RuPdGaAl (F-43m)

The starting structure is a calculated one from the Alexandria database (agm001310433).

Our DFT code relaxed the cell in r2SCAN, with our DFT code's soft PAW datasets, plane waves to 500 eV, Gaussian smearing of 0.1 eV. A copy was also relaxed with the hybrid HSE06 (our DFT code).

Computing times, on virtual CPUs of a shared AMD EPYC server
Method | k-points | One run
r2SCAN (our DFT code) | 11×11×11 | 25 s on 1 CPU
r2SCAN (VASP) | 11×11×11 | not given
OFR2 (VASP) | 11×11×11 | not given
r2SCAN+D3(BJ)-ATM (our DFT code) | 11×11×11 | 14 s on 1 CPU
HSE03 (our DFT code) | 9×9×9 | 31 s on 4 CPUs
HSE06 (our DFT code) | 9×9×9 | 24 s on 4 CPUs
PBEsol+DMFT (w2dynamics) | 18×18×18 | not given
One run is the wall time to compute the 4-atom cell from scratch, at fixed geometry with those k-points, plus any analysis of its bands, orbitals and charges, which differs between methods. DMFT's k-points and times are for primitive cells, which can have fewer atoms, and one run covers its bands and all the iterations of its loop.

The plasma energy is the unscreened one, from the bands' slopes on the Fermi surface, which was sampled on a fine grid of its own, and not on the k-mesh. It is not the plasmon's energy, which is shifted by transitions between bands. Among metals that have been measured, Drude fits to optical data mostly come within 10% of such values for simple and noble metals. They are up to about 40% lower for transition metals and their compounds, and lower still for strongly correlated ones. The product ρλ of resistivity and mean free path follows from the Fermi surface alone, which was sampled on a fine grid of its own, and not on the k-mesh. It assumes one mean free path λ for all electrons, and gives neither ρ nor λ by itself. The smaller it is, the less resistivity a thin film's or wire's surfaces add. As a guide to real films it is rough: among metals that have been measured, fits to resistivity against thickness match it for some, and are larger for most, at times tenfold. HSE06 tends to make a metal's bands too wide and its moments too large, so a GGA is often nearer to measurement.

The crystal is cubic (F-43m). Its primitive cell in extended XYZ format, in Å:
4
Lattice="0 3.0135 3.0135 3.0135 0 3.0135 3.0135 3.0135 0" pbc="T T T"
Al 1.507 1.507 1.507
Ga 4.52 4.52 4.52
Ru 0 0 0
Pd 3.013 3.013 3.013

Property | r2SCAN | HSE06
Formation energy (eV/atom) | −0.649 | −0.798
Volume per atom (Å³) | 13.68 | 13.61
Drude plasma energy (mean over directions), in eV | 4.95 | n/a
Resistivity times mean free path, ρλ (mean over directions), in 10⁻¹⁶ Ω m² | 14.08 | n/a

It has no band gap in r2SCAN. It has none in HSE03 or HSE06 either. Dynamical mean-field theory (PBEsol+DMFT in w2dynamics; U = 5.1 eV and J = 0.7 eV on Pd d; U = 4.7 eV and J = 0.62 eV on Ru d) describes the paramagnet at 600 K. Such results depend on U and J. The paramagnet is a Fermi liquid. It has a mass enhancement of 1.1 and no large unscreened d moment.

At 0 K, PBEsol in our DFT code finds no imaginary vibration in a supercell of 256 atoms.